RhNi2Fe3 (P3m1)

RhNi2Fe3 was derived from CoNi2Cu3 (Cm; itself made from Cu by substitution) by replacing Cu by Fe, then replacing Co by Rh.

Method
PBEsol: plane-wave DFT (VASP), gave the structure
PET-OMat-S: machine-learned potential, relaxed for itself

Computing times, on virtual CPUs of a shared server
Method | k-points | One run
PBEsol (VASP) | 10×10×7 | 3.1 min on 2 CPUs
PET-OMat-S | n/a | under 1 s on 1 CPU
One run is the wall time to compute the 6-atom cell from scratch, at fixed geometry with those k-points, plus any analysis of its bands, orbitals and charges, which differs between methods.

The density of states is a broadened average over interpolated bands, and can be 20% or more from the value at the Fermi level itself. Bulk RhNi2Fe3 was computed with parallel spins. At its relaxed geometry under PBEsol, the lower of two antiparallel starts ends about 40 meV per magnetic atom higher, and no other order was tried.

Structure
data_RhNi2Fe3
_symmetry_space_group_name_H-M 'P3m1'
_symmetry_Int_Tables_number 156
_cell_length_a 4.022
_cell_length_b 4.022
_cell_length_c 4.963
_cell_angle_alpha 90
_cell_angle_beta 90
_cell_angle_gamma 120
loop_
_atom_site_label
_atom_site_fract_x
_atom_site_fract_y
_atom_site_fract_z
Rh1 0 0 0.4902
Ni1 0 0 0.9901
Ni2 0.3333 0.6667 0.1849
Fe1 0.3333 0.6667 0.6927
Fe2 0.6667 0.3333 0.8302
Fe3 0.6667 0.3333 0.3119

Properties
Property | PBEsol | PET-OMat-S
Formation energy (eV/atom) | 0.038 | 0.007
Spin moment per atom (μB) | 1.72 | n/a
Volume per atom (Å³) | 11.59 | 12.04
Bulk modulus (GPa) | n/a | 179
Density of states at E_F (states/eV per atom) | 0.91 | n/a

It has no band gap in PBEsol, and the states at the Fermi level are mainly Fe d and Ni d.

Stability
At 0 K, PET-OMat-S finds no imaginary vibration in a supercell of 48 atoms. In PBEsol it is unstable against its elements.